Relaxed structures: In3AlP4

In In3AlP4, one In atom in 12 (site 1 of 2) was replaced by Zn, Ga or Pb. All runs used one cell of 32 atoms, in which the atoms and the lattice relaxed.

Zn substituting for In (site 1 of 2) in In3AlP4 (I-42m), 1 in 12, relaxed in r2SCAN (VASP):
{"group": "I-4", "cell": {"a": 8.126, "c": 23.136}, "sites": [["Al", "8g", 0.2458, 0.7486, 0.8735], ["In", "2a", 0, 0, 0], ["In", "2b", 0, 0, 0.5], ["In", "2c", 0, 0.5, 0.25], ["In", "4e", 0, 0, 0.2484], ["In", "4f", 0, 0.5, 0.0015], ["In", "8g", 0.2445, 0.2521, 0.8731], ["P", "8g", 0.013, 0.2482, 0.0667], ["P", "8g", 0.0131, 0.7512, 0.3153], ["P", "8g", 0.0137, 0.2511, 0.5651], ["P", "8g", 0.0143, 0.7368, 0.8115], ["Zn", "2d", 0, 0.5, 0.75]]}

Zn substituting for In (site 1 of 2) in In3AlP4 (I-42m), 1 in 12, relaxed in PBEsol (VASP):
{"group": "I-4", "cell": {"a": 8.096, "c": 23.059}, "sites": [["Al", "8g", 0.2454, 0.7487, 0.8734], ["In", "2a", 0, 0, 0], ["In", "2b", 0, 0, 0.5], ["In", "2c", 0, 0.5, 0.25], ["In", "4e", 0, 0, 0.2482], ["In", "4f", 0, 0.5, 0.0015], ["In", "8g", 0.2442, 0.2521, 0.8731], ["P", "8g", 0.0122, 0.2481, 0.0666], ["P", "8g", 0.0124, 0.7514, 0.3152], ["P", "8g", 0.0131, 0.2512, 0.565], ["P", "8g", 0.0136, 0.7359, 0.811], ["Zn", "2d", 0, 0.5, 0.75]]}

Ga substituting for In (site 1 of 2) in In3AlP4 (I-42m), 1 in 12, relaxed in r2SCAN (VASP):
{"group": "I-4", "cell": {"a": 8.159, "c": 22.984}, "sites": [["Al", "8g", 0.2467, 0.2531, 0.6263], ["Ga", "2d", 0, 0.5, 0.75], ["In", "2a", 0, 0, 0], ["In", "2b", 0, 0, 0.5], ["In", "2c", 0, 0.5, 0.25], ["In", "4e", 0, 0, 0.2499], ["In", "4f", 0, 0.5, 0.0027], ["In", "8g", 0.2467, 0.7468, 0.6263], ["P", "8g", 0.0136, 0.7375, 0.8112], ["P", "8g", 0.0136, 0.7504, 0.3155], ["P", "8g", 0.0136, 0.2464, 0.0674], ["P", "8g", 0.0139, 0.2522, 0.5645]]}

Ga substituting for In (site 1 of 2) in In3AlP4 (I-42m), 1 in 12, relaxed in PBEsol (VASP):
{"group": "I-4", "cell": {"a": 8.132, "c": 22.905}, "sites": [["Al", "8g", 0.2468, 0.7469, 0.8737], ["Ga", "2d", 0, 0.5, 0.75], ["In", "2a", 0, 0, 0], ["In", "2b", 0, 0, 0.5], ["In", "2c", 0, 0.5, 0.25], ["In", "4e", 0, 0, 0.2499], ["In", "4f", 0, 0.5, 0.0028], ["In", "8g", 0.2465, 0.7465, 0.6262], ["P", "8g", 0.0127, 0.7504, 0.3154], ["P", "8g", 0.0128, 0.2463, 0.0674], ["P", "8g", 0.0129, 0.7375, 0.811], ["P", "8g", 0.0134, 0.2523, 0.5643]]}

Pb substituting for In (site 1 of 2) in In3AlP4 (I-42m), 1 in 12, relaxed in r2SCAN (VASP):
{"group": "I-4", "cell": {"a": 8.227, "c": 23.25}, "sites": [["Al", "8g", 0.2466, 0.2525, 0.1238], ["In", "2a", 0, 0, 0], ["In", "2b", 0, 0, 0.5], ["In", "2c", 0, 0.5, 0.25], ["In", "4e", 0, 0, 0.2509], ["In", "4f", 0, 0.5, 0.5026], ["In", "8g", 0.2471, 0.2528, 0.3762], ["P", "8g", 0.0135, 0.2534, 0.0633], ["P", "8g", 0.0136, 0.7639, 0.8192], ["P", "8g", 0.0138, 0.248, 0.5662], ["P", "8g", 0.014, 0.7489, 0.3154], ["Pb", "2d", 0, 0.5, 0.75]]}

Pb substituting for In (site 1 of 2) in In3AlP4 (I-42m), 1 in 12, relaxed in PBEsol (VASP):
{"group": "I-4", "cell": {"a": 8.2, "c": 23.159}, "sites": [["Al", "8g", 0.2466, 0.2525, 0.1238], ["In", "2a", 0, 0, 0], ["In", "2b", 0, 0, 0.5], ["In", "2c", 0, 0.5, 0.25], ["In", "4e", 0, 0, 0.2511], ["In", "4f", 0, 0.5, 0.5026], ["In", "8g", 0.2471, 0.2527, 0.3762], ["P", "8g", 0.0127, 0.2532, 0.0632], ["P", "8g", 0.0128, 0.7634, 0.8188], ["P", "8g", 0.0131, 0.248, 0.5661], ["P", "8g", 0.0132, 0.7488, 0.3152], ["Pb", "2d", 0, 0.5, 0.75]]}
